Mo3VSe7Te (Cm)

The starting structure is that of MoSe2 (R3m), with 1/4 of the Mo replaced by V and 1/8 of the Se replaced by Te in one ordered arrangement.

We optimised the atoms and lattice with plane-wave r2SCAN+D3(BJ) in our DFT code, keeping the symmetry. We then ran the hybrid HSE06+D3(BJ) (our DFT code) and the hybrid HSEsol (our DFT code) on the result. For comparison we relaxed it with rVV10 (our DFT code).

Computing times, on virtual CPUs of a shared AMD EPYC server
Method | k-points | One run
r2SCAN+D3(BJ) (our DFT code) | 5×5×5 | 1.9 min on 2 CPUs
r2SCAN+D3(BJ) (VASP) | 5×5×5 | not given
rVV10 (our DFT code) | 5×5×5 | 2.6 min on 1 CPU
r2SCAN+D3(BJ)-ATM (our DFT code) | 5×5×5 | 2.1 min on 1 CPU
HSE06+D3(BJ) (our DFT code) | 5×5×5 | 3.1 min on 8 CPUs
HSEsol (our DFT code) | 5×5×5 | 2.5 min on 8 CPUs
One run is the wall time to compute the 12-atom cell from scratch, at fixed geometry with those k-points, plus any analysis of its bands, orbitals and charges, which differs between methods.

HSE06+D3(BJ) tends to make a metal's bands too wide and its moments too large, so a GGA is often nearer to measurement. HSEsol tends to make a metal's bands too wide and its moments too large, so a GGA is often nearer to measurement. HSEsol is HSE06's screened hybrid on PBEsol in place of PBE. The density of states is a broadened average over interpolated bands, and can be 20% or more from the value at the Fermi level itself.

The crystal is monoclinic (Cm). Its primitive cell in extended XYZ format, in Å:
12
Lattice="5.796 -3.3452 0.0123 5.796 3.3452 0.0123 -1.9179 0 6.4281" pbc="T T T"
V 7.689 0 0.039
Se 4.866 1.645 4.847
Se 6.778 1.649 1.644
Se 1.943 0 4.808
Se 3.851 0 1.687
Se 9.623 0 1.59
Se 4.866 -1.645 4.847
Se 6.778 -1.649 1.644
Mo 4.845 1.63 0.031
Mo 1.94 0 0.023
Mo 4.845 -1.63 0.031
Te 7.721 0 4.65

Formation energy (eV/atom): r2SCAN+D3(BJ) gives −0.681, rVV10 gives −0.532
Volume per atom (Å³): r2SCAN+D3(BJ) gives 20.79, rVV10 gives 21.71
Density of states within 0.4 eV of E_F (states/eV per atom): r2SCAN+D3(BJ) gives 0.41, HSE06+D3(BJ) gives 0.32, rVV10 gives 0.47, HSEsol gives 0.32

It has no band gap in r2SCAN+D3(BJ), and the states at the Fermi level are mainly Mo d and V d. It has none in HSE06+D3(BJ) or HSEsol either.